Relaxed structures: Ba2SrTeO6

In Ba2SrTeO6, one Ba atom in 8 was replaced by Na or Y. All runs used one cell of 40 atoms, in which the atoms and the lattice relaxed.

Ba2SrTeO6 (R-3), relaxed in r2SCAN:
{"group": "R-3", "cell": {"a": 6.113, "c": 14.744}, "sites": [["Ba", "6c", 0, 0, 0.2516], ["O", "18f", 0.04, 0.4718, 0.2423], ["Sr", "3a", 0, 0, 0], ["Te", "3b", 0, 0, 0.5]]}

Na substituting for Ba in Ba2SrTeO6 (R-3), 1 in 8, spin-polarized, relaxed in r2SCAN (doubtful: the result may have an error that comes from the set-up or the analysis):
{"group": "R3", "cell": {"a": 12.232, "c": 14.693}, "sites": [["Ba", "3a", 0, 0, 0.2515], ["Ba", "9b", 0.0002, 0.5003, 0.2522], ["Ba", "9b", 0.0008, 0.501, 0.7498], ["Na", "3a", 0, 0, 0.7189], ["O", "9b", 0.0183, 0.288, 0.7609], ["O", "9b", 0.0239, 0.7885, 0.7589], ["O", "9b", 0.0493, 0.9025, 0.4236], ["O", "9b", 0.0703, 0.6844, 0.9077], ["O", "9b", 0.0718, 0.1968, 0.9164], ["O", "9b", 0.1198, 0.4363, 0.9088], ["O", "9b", 0.1467, 0.0488, 0.5742], ["O", "9b", 0.1864, 0.1157, 0.0898], ["Sr", "3a", 0, 0, 0.9933], ["Sr", "9b", 0.1686, 0.8304, 0.3357], ["Te", "3a", 0, 0, 0.4993], ["Te", "9b", 0.1659, 0.3347, 0.8342]]}

Na substituting for Ba in Ba2SrTeO6 (R-3), 1 in 8, spin-polarized, relaxed in PBEsol (doubtful: the result may have an error that comes from the set-up or the analysis):
{"group": "R3", "cell": {"a": 12.188, "c": 14.574}, "sites": [["Ba", "3a", 0, 0, 0.2521], ["Ba", "9b", 0.0007, 0.5008, 0.7492], ["Ba", "9b", 0.001, 0.5005, 0.2533], ["Na", "3a", 0, 0, 0.722], ["O", "9b", 0.0177, 0.2908, 0.7598], ["O", "9b", 0.0233, 0.7935, 0.7585], ["O", "9b", 0.046, 0.8989, 0.4218], ["O", "9b", 0.066, 0.6845, 0.9088], ["O", "9b", 0.0671, 0.1966, 0.9181], ["O", "9b", 0.1229, 0.4402, 0.9092], ["O", "9b", 0.1476, 0.046, 0.574], ["O", "9b", 0.1869, 0.1201, 0.0887], ["Sr", "3a", 0, 0, 0.9937], ["Sr", "9b", 0.1684, 0.83, 0.3356], ["Te", "3a", 0, 0, 0.4987], ["Te", "9b", 0.1656, 0.3341, 0.8343]]}

Y substituting for Ba in Ba2SrTeO6 (R-3), 1 in 8, relaxed in r2SCAN (doubtful: the result may have an error that comes from the set-up or the analysis):
{"group": "R3", "cell": {"a": 12.242, "c": 14.749}, "sites": [["Ba", "3a", 0, 0, 0.2567], ["Ba", "9b", 0.0075, 0.5005, 0.7487], ["Ba", "9b", 0.1667, 0.3366, 0.5829], ["O", "9b", 0.0054, 0.2829, 0.7687], ["O", "9b", 0.0278, 0.8239, 0.7548], ["O", "9b", 0.0364, 0.8848, 0.424], ["O", "9b", 0.0589, 0.6827, 0.8949], ["O", "9b", 0.0717, 0.1942, 0.9196], ["O", "9b", 0.1276, 0.4377, 0.9095], ["O", "9b", 0.1415, 0.0349, 0.5935], ["O", "9b", 0.2015, 0.1221, 0.0825], ["Sr", "3a", 0, 0, 0.9986], ["Sr", "9b", 0.0011, 0.5045, 0], ["Te", "3a", 0, 0, 0.4993], ["Te", "9b", 0.0067, 0.4997, 0.4992], ["Y", "3a", 0, 0, 0.7108]]}

Y substituting for Ba in Ba2SrTeO6 (R-3), 1 in 8, relaxed in PBEsol (doubtful: the result may have an error that comes from the set-up or the analysis):
{"group": "R3", "cell": {"a": 12.186, "c": 14.657}, "sites": [["Ba", "3a", 0, 0, 0.2586], ["Ba", "9b", 0.0079, 0.5009, 0.7487], ["Ba", "9b", 0.1662, 0.3362, 0.5831], ["O", "9b", 0.004, 0.2838, 0.7684], ["O", "9b", 0.027, 0.826, 0.7544], ["O", "9b", 0.0345, 0.8824, 0.4228], ["O", "9b", 0.0564, 0.6815, 0.8952], ["O", "9b", 0.0698, 0.1942, 0.9212], ["O", "9b", 0.1291, 0.4404, 0.9099], ["O", "9b", 0.1418, 0.0335, 0.5935], ["O", "9b", 0.2016, 0.1239, 0.081], ["Sr", "3a", 0, 0, 0.999], ["Sr", "9b", 0.0008, 0.5045, 0.9999], ["Te", "3a", 0, 0, 0.499], ["Te", "9b", 0.0067, 0.4996, 0.4993], ["Y", "3a", 0, 0, 0.711]]}
